Relaxed structures: Fe2P2O7

Films of Fe2P2O7 with (010) faces were cut to different thicknesses. Each has the bulk's composition, and bare surfaces. The in-plane lattice was held at the bulk's, and all atoms relaxed.

Fe2P2O7 (C2/m), spin-polarized, relaxed in r2SCAN+rVV10:
{"group": "C2/m", "cell": {"a": 6.508, "b": 7.969, "c": 4.696, "beta": 101.16}, "sites": [["Fe", "4h", 0, 0.3343, 0.5], ["O", "2a", 0, 0, 0], ["O", "4i", 0.1282, 0.5, 0.8127], ["O", "8j", 0.228, 0.1576, 0.7206], ["P", "4i", 0.2159, 0, 0.8999]]}

The (010) surface of Fe2P2O7 (C2/m), 4.0 Å film, spin-polarized, relaxed in r2SCAN:
11
Lattice="4.7015 -0.0223 0 -1.2419 6.4082 0 0 0 15.5855" pbc="T T F"
O 1.007 1.599 6.53
O 2.453 4.785 6.53
Fe 2.351 -0.012 6.636
O 3.655 0.867 7.793
P 0.187 1.819 7.793
O -0.621 3.204 7.793
P 3.273 4.566 7.793
O -0.195 5.518 7.793
Fe 2.351 -0.012 8.95
O 1.007 1.599 9.056
O 2.453 4.785 9.056

The (010) surface of Fe2P2O7 (C2/m), 4.0 Å film, spin-polarized, relaxed in PBEsol:
11
Lattice="4.7182 -0.0002 0 -1.2164 6.382 0 0 0 15.5855" pbc="T T F"
O 1.022 1.576 6.521
O 2.48 4.804 6.521
Fe 2.359 -0.001 6.64
O 3.662 0.875 7.793
P 0.197 1.796 7.793
O -0.608 3.191 7.793
P 3.305 4.585 7.793
O -0.16 5.505 7.793
Fe 2.359 -0.001 8.945
O 1.022 1.577 9.065
O 2.48 4.804 9.065

The (010) surface of Fe2P2O7 (C2/m), 4.0 Å film, spin-polarized, relaxed in r2SCAN+rVV10:
11
Lattice="4.6956 -0.0179 0 -1.2344 6.3895 0 0 0 15.5855" pbc="T T F"
O 1.012 1.597 6.529
O 2.449 4.773 6.529
Fe 2.348 -0.009 6.636
O 3.655 0.865 7.793
P 0.192 1.813 7.793
O -0.617 3.194 7.793
P 3.27 4.557 7.793
O -0.193 5.506 7.793
Fe 2.348 -0.009 8.949
O 1.012 1.597 9.056
O 2.449 4.773 9.056

The (010) surface of Fe2P2O7 (C2/m), 8.0 Å film, spin-polarized, relaxed in r2SCAN:
22
Lattice="4.7015 -0.0223 0 -1.2419 6.4082 0 0 0 19.5644" pbc="T T F"
O 0.724 1.677 6.45
O 2.439 5.451 6.415
Fe 2.203 0.374 6.579
O 3.89 3.527 6.976
P 3.272 4.878 7.548
P -0.141 2.206 7.584
O 3.341 1.32 7.922
O -0.193 5.757 7.907
O 0.621 2.508 8.842
O 2.46 4.658 8.816
Fe 1.162 6.27 9.339
Fe 1.677 3.319 10.226
O 3.46 0.672 10.723
O 0.379 4.931 10.748
O 0.74 1.86 11.642
O 3.032 3.832 11.657
P 4.222 0.974 11.98
P -0.433 4.71 12.017
O -1.051 6.062 12.588
Fe 1.878 2.806 12.985
O 3.357 1.503 13.114
O 0.4 4.138 13.149

The (010) surface of Fe2P2O7 (C2/m), 8.0 Å film, spin-polarized, relaxed in PBEsol:
22
Lattice="4.7182 -0.0002 0 -1.2164 6.382 0 0 0 19.5644" pbc="T T F"
O 2.547 5.25 6.402
O 0.945 1.535 6.507
Fe 2.364 0.21 6.802
O 3.959 3.304 6.996
P 3.376 4.684 7.546
P 0.057 2.052 7.636
O -0.078 5.504 7.898
O 3.614 1.105 8.002
O 2.567 4.539 8.849
O 0.815 2.443 8.875
Fe 1.318 6.138 9.203
Fe 1.576 3.433 10.361
O 3.296 0.746 10.689
O 0.327 5.033 10.715
O 0.496 2.084 11.563
O 2.972 4.068 11.667
P 4.053 1.137 11.929
P -0.482 4.887 12.019
O -1.065 6.267 12.568
Fe 1.747 2.98 12.762
O 3.166 1.655 13.057
O 0.347 4.322 13.163

The (010) surface of Fe2P2O7 (C2/m), 8.0 Å film, spin-polarized, relaxed in r2SCAN+rVV10:
22
Lattice="4.6956 -0.0179 0 -1.2344 6.3895 0 0 0 19.5644" pbc="T T F"
O 2.43 5.443 6.424
O 0.711 1.671 6.452
Fe 2.19 0.378 6.586
O 3.888 3.528 6.987
P -0.146 2.199 7.593
P 3.263 4.874 7.559
O 3.323 1.327 7.932
O -0.201 5.753 7.921
O 0.622 2.49 8.849
O 2.449 4.651 8.825
Fe 1.154 6.266 9.341
Fe 1.69 3.298 10.223
O 3.457 0.686 10.715
O 0.395 4.914 10.739
O 0.756 1.848 11.632
O 3.046 3.812 11.643
P 4.225 0.976 11.971
P -0.418 4.69 12.005
O -1.043 6.037 12.577
Fe 1.889 2.798 12.978
O 3.368 1.504 13.112
O 0.415 4.122 13.14

The (010) surface of Fe2P2O7 (C2/m), 11.9 Å film, spin-polarized, relaxed in r2SCAN:
33
Lattice="4.7015 -0.0223 0 -1.2419 6.4082 0 0 0 23.5433" pbc="T T F"
O 0.897 1.762 6.361
O 2.546 5.432 6.354
Fe 2.337 0.396 6.481
O -0.658 3.595 7.014
P 0.031 2.227 7.523
P 3.388 4.933 7.518
O 3.519 1.313 7.794
O -0.088 5.845 7.82
O 0.809 2.429 8.798
O 2.568 4.776 8.797
Fe 2.507 0.031 9.244
Fe 1.759 3.366 10.201
O 3.167 1.456 10.506
O 0.376 4.988 10.532
O 2.99 4.003 11.706
P 3.996 1.382 11.787
O 0.471 2.381 11.838
P -0.536 5.002 11.756
O -1.242 6.407 11.772
O 3.084 1.396 13.012
O 0.293 4.928 13.037
Fe 1.701 3.018 13.343
Fe 0.953 6.353 14.299
O 0.892 1.608 14.746
O 2.651 3.954 14.745
O 3.548 0.539 15.723
O -0.059 5.071 15.75
P 0.072 1.45 16.025
P 3.429 4.156 16.02
O 4.118 2.789 16.529
Fe 1.123 5.988 17.062
O 0.914 0.952 17.189
O 2.563 4.621 17.182

The (010) surface of Fe2P2O7 (C2/m), 11.9 Å film, spin-polarized, relaxed in PBEsol:
33
Lattice="4.7182 -0.0002 0 -1.2164 6.382 0 0 0 23.5433" pbc="T T F"
O 2.568 5.212 6.413
O 1.045 1.615 6.509
Fe 2.413 0.221 6.767
O 4.035 3.334 7.088
P 3.41 4.717 7.583
P 0.144 2.065 7.657
O 3.709 1.077 7.935
O -0.059 5.58 7.878
O 0.874 2.356 8.941
O 2.602 4.609 8.892
Fe 1.352 6.267 9.149
O 3.089 1.429 10.501
Fe 1.755 3.273 10.451
O 0.443 4.951 10.534
P 3.954 1.377 11.763
O 0.41 2.37 11.791
O 3.092 4.01 11.752
P -0.452 5.003 11.78
O -1.216 6.381 11.772
O 3.059 1.429 13.009
O 0.413 4.951 13.042
Fe 1.748 3.107 13.092
Fe 2.151 0.112 14.395
O 2.629 4.024 14.602
O 0.901 1.771 14.651
O -0.206 5.302 15.608
O 3.561 0.799 15.665
P 3.359 4.315 15.886
P 0.092 1.663 15.96
O -0.533 3.046 16.455
Fe 1.09 6.159 16.777
O 2.458 4.764 17.035
O 0.934 1.168 17.131

The (010) surface of Fe2P2O7 (C2/m), 11.9 Å film, spin-polarized, relaxed in r2SCAN+rVV10:
33
Lattice="4.6956 -0.0179 0 -1.2344 6.3895 0 0 0 23.5433" pbc="T T F"
O 0.895 1.739 6.375
O 2.54 5.396 6.375
Fe 2.331 0.376 6.497
O -0.646 3.57 7.047
P 0.034 2.196 7.545
P 3.383 4.908 7.544
O 3.511 1.293 7.811
O -0.092 5.823 7.843
O 0.819 2.379 8.82
O 2.561 4.753 8.822
Fe 2.49 0.034 9.258
Fe 1.759 3.344 10.21
O 3.159 1.461 10.509
O 0.375 4.964 10.529
O 2.985 3.991 11.713
P 3.994 1.387 11.787
O 0.477 2.378 11.831
P -0.532 4.982 11.756
O -1.234 6.388 11.772
O 3.086 1.405 13.014
O 0.302 4.908 13.035
Fe 1.703 3.026 13.334
Fe 0.971 6.336 14.285
O 0.9 1.617 14.721
O 2.642 3.99 14.724
O 3.554 0.547 15.7
O -0.049 5.077 15.732
P 0.079 1.461 15.999
P 3.428 4.174 15.998
O 4.108 2.8 16.496
Fe 1.131 5.994 17.046
O 0.921 0.974 17.168
O 2.567 4.631 17.168
